Computed properties of SmYO2F2 (R3m)

The starting structure is that of SmOF (R-3m), with half of the Sm replaced by Y in one ordered arrangement.

PBEsol: plane-wave DFT, gave the structure
SevenNet-0: machine-learned potential, relaxed for itself
r2SCAN: meta-GGA DFT, at the PBEsol geometry

Computing times, on virtual CPUs of a shared Intel Xeon (Granite Rapids) server
Method | k-points | One run
PBEsol | 11×11×11 | 2.7 min on 4 CPUs
r2SCAN | 11×11×11 | 5.8 min on 2 CPUs
HSE06 | 6×6×6 | 6.5 min on 2 CPUs
SevenNet-0 | n/a | under 1 s on 1 CPU
One run is the wall time to compute the 6-atom cell from scratch, at fixed geometry with those k-points, plus any analysis of its bands, orbitals and charges, which differs between methods.

The density of states is a broadened average over interpolated bands, and can be 20% or more from the value at the Fermi level itself. PBEsol often misses the gap of magnetic compounds like this one. PBEsol: Without U the 4f levels lie too near the Fermi level. r2SCAN: Without U the 4f levels lie too near the Fermi level. The spins were started parallel, and another order may lie lower.

The crystal is trigonal (R3m). Its primitive cell in JSON:
{"lattice_angstrom": [[1.9108, 1.1032, 6.3523], [-1.9108, 1.1032, 6.3523], [0.0, -2.2065, 6.3523]], "species": ["O", "O", "F", "F", "Y", "Sm"], "fractional": [[0.1242, 0.1242, 0.1242], [0.8797, 0.8797, 0.8797], [0.6279, 0.6279, 0.6279], [0.3685, 0.3685, 0.3685], [0.2415, 0.2415, 0.2415], [0.7582, 0.7582, 0.7582]]}

Formation energy (eV/atom): PBEsol gives −3.732, SevenNet-0 gives −3.841
Spin moment per atom (μB): PBEsol gives 0.83, r2SCAN gives 0.83
Volume per atom (Å³): PBEsol gives 13.39, SevenNet-0 gives 14.04
Bulk modulus (GPa): SevenNet-0 gives 119
Density of states at E_F (states/eV per atom): PBEsol gives 1.86, r2SCAN gives 1.65

It has no band gap in PBEsol, and the states at the Fermi level are mainly Sm f.

At 0 K, SevenNet-0 finds no imaginary vibration in a supercell of 48 atoms.